Relaxed structures: PbO

One point defect at a time was put into strained PbO: O vacancy; Pb vacancy. The perfect cell has 32 atoms. Its lattice was held, and the atoms relaxed.

PbO (P4/nmm), under -1.5% of biaxial strain in the (001) plane, relaxed in rev-vdW-DF2 (VASP):
{"group": "P4/nmm", "origin": 2, "cell": {"a": 3.97, "c": 5.163}, "sites": [["O", "2a", 0.25, 0.75, 0], ["Pb", "2c", 0.25, 0.25, 0.7648]]}

A neutral O vacancy in PbO (P4/nmm), under -1.5% of biaxial strain in the (001) plane, 32-atom cell, relaxed in rev-vdW-DF2 (VASP):
{"group": "I-42m", "cell": {"a": 11.23, "c": 10.325}, "sites": [["O", "2b", 0, 0, 0.5], ["O", "4c", 0, 0.5, 0], ["O", "8f", 0, 0.2491, 0], ["O", "8g", 0, 0.2493, 0.5], ["O", "8i", 0.2488, 0.2488, 0.0039], ["Pb", "8i", 0.1204, 0.1204, 0.1163], ["Pb", "8i", 0.1251, 0.1251, 0.6184], ["Pb", "16j", 0.1253, 0.3732, 0.3827]]}

A neutral Pb vacancy in PbO (P4/nmm), under -1.5% of biaxial strain in the (001) plane, 32-atom cell, relaxed in rev-vdW-DF2 (VASP):
{"group": "I4mm", "cell": {"a": 11.23, "c": 10.325}, "sites": [["O", "8c", 0.126, 0.126, 0.6251], ["O", "8c", 0.1358, 0.1358, 0.1397], ["O", "16e", 0.122, 0.3774, 0.6199], ["Pb", "2a", 0, 0, 0.5089], ["Pb", "4b", 0, 0.5, 0.0036], ["Pb", "8c", 0.2464, 0.2464, 0.0099], ["Pb", "8d", 0, 0.2469, 0.2402], ["Pb", "8d", 0, 0.2531, 0.7397]]}
